Computed properties of HfZrMo2N4 (Pmm2)

HfZrMo2N4 was built from HfZrTi2N4 (Pmm2; itself made from ZrN by substitution) by replacing Ti by Mo.

How was it computed?
VASP relaxed the cell in PBEsol, with PBE PAW potentials (N, Zr_sv, Mo_sv, Hf_pv), a 520 eV cutoff, Gaussian smearing of 0.1 eV. That geometry also served for LAK (VASP). A copy was also relaxed with the machine-learned potential MACE-MPA-0.

Computing times, on virtual CPUs of a shared server
Method | k-points | One run
PBEsol (VASP) | 12×7×7 | 2.1 min on 2 CPUs
LAK (VASP) | 12×7×7 | 4.2 min on 4 CPUs
MACE-MPA-0 | n/a | under 1 s on 1 CPU
One run is the wall time to compute the 8-atom cell from scratch, at fixed geometry with those k-points, plus any analysis of its bands, orbitals and charges, which differs between methods.

The density of states is a broadened average over interpolated bands, and can be 20% or more from the value at the Fermi level itself.

What does the calculation predict?
Property | Method and value
Formation energy (eV/atom) | PBEsol gives −1.066, MACE-MPA-0 gives −0.881
Volume per atom (Å³) | PBEsol gives 10.63, MACE-MPA-0 gives 11.08
Density of states at E_F (states/eV per atom) | PBEsol gives 0.59, LAK gives 0.50

It has no band gap in PBEsol.

What is known of its stability?
At 0 K, MACE-MPA-0 finds it unstable, with imaginary vibration at the zone centre (down to 101i cm⁻¹).

Where are the atoms?
The crystal is orthorhombic, Pmm2 (No. 25), with a = 2.980 Å, b = 5.530 Å, c = 5.158 Å. Its sites are N 2g (0, 0.232, 0.996), 2h (1/2, 0.234, 0.504); Mo 1c (1/2, 0, 0.835), 1a (0, 0, 0.331); Zr 1d (1/2, 1/2, 0.167); Hf 1b (0, 1/2, 0.667).